Tetragonal RbBaSb from first principles

The starting structure is a calculated one from the Alexandria database (agm001044680).

r2SCAN: meta-GGA DFT (VASP), gave the structure
HSE06: hybrid DFT (VASP), at the r2SCAN geometry
PBEsol: plane-wave DFT (VASP), relaxed for itself

Computing times, on virtual CPUs of a shared Intel Xeon server
Method | k-points | One run
r2SCAN (VASP) | 4×4×3 | not given
PBEsol (VASP) | 4×4×3 | not given
SCAN (GPAW) | 4×4×3 | 6.4 min on 2 CPUs
MGGAC (VASP) | 4×4×3 | not given
HSE06 (VASP) | 3×3×2 | not given
DD-r2SCANH (VASP) | 3×3×2 | not given
One run is the wall time to compute the 6-atom cell from scratch, at fixed geometry with those k-points, plus any analysis of its bands, orbitals and charges, which differs between methods. One run of DD-r2SCANH (VASP) leaves out the run for its permittivity.

Spin-orbit coupling is left out of the properties listed below, though the crystal holds Sb. For the thermal conductivity, force constants were fitted to randomly displaced supercells, with k-meshes of their own, for the phonons' Boltzmann equation with three-phonon, four-phonon and isotope scattering. The crystal is perfect, ordered and at its 0 K volume, and conduction and scattering by electrons are left out. With r2SCAN or PBEsol, half of about 90 measured crystals came within a fifth and nine in ten within a factor of 2, not counting the softest and most anharmonic, for which no value is given. Heat that tunnels between modes is added, by Wigner's formula. Where no program gave Born charges under r2SCAN, PBEsol's were used, which in eleven tests changed a value by up to 4%. A learned potential lacks long-range dipole forces, and is typically 10 to 25% from DFT.

The crystal is tetragonal, P4/nmm (No. 129, origin choice 1), with a = 6.012 Å, c = 8.552 Å. Its sites are Rb 2a (0, 0, 0); Sb 2c (1/2, 0, 0.284); Ba 2b (0, 0, 1/2).

Band gap (eV): r2SCAN gives 1.32, HSE06 gives 1.50, PBEsol gives 0.94
Formation energy (eV/atom): r2SCAN gives −0.962, PBEsol gives −0.747
Volume per atom (Å³): r2SCAN gives 51.53, PBEsol gives 49.33
Mean lattice thermal conductivity at 300 K (W/(m K)): r2SCAN gives 1.33

In r2SCAN the gap is indirect; the valence edge is mainly Sb p; the conduction edge is mainly Sb s. The hybrid DD-r2SCANH in the program VASP disagrees on the band gap, giving 1.99 eV.

At 0 K, r2SCAN finds no imaginary vibration at the zone centre.